Relaxed structures: Hf3Co4Ni2Si6

The Co and Ni atoms of Hf3Co4Ni2Si6 were arranged in different patterns on the sites that they share. All patterns used one cell of 15 atoms with 6 of these sites, and the atoms and the lattice relaxed.

Hf3Co4Ni2Si6 (F222), relaxed in PBEsol (VASP):
{"group": "F222", "cell": {"a": 5.219, "b": 9.59, "c": 15.633}, "sites": [["Co", "4c", 0.25, 0.25, 0.25], ["Co", "4d", 0.25, 0.25, 0.75], ["Co", "8h", 0.25, 0.25, 0.0833], ["Hf", "4a", 0, 0, 0], ["Hf", "8g", 0, 0, 0.3327], ["Ni", "8h", 0.25, 0.25, 0.5831], ["Si", "8f", 0, 0.119, 0.5], ["Si", "16k", 0.002, 0.1203, 0.1671]]}
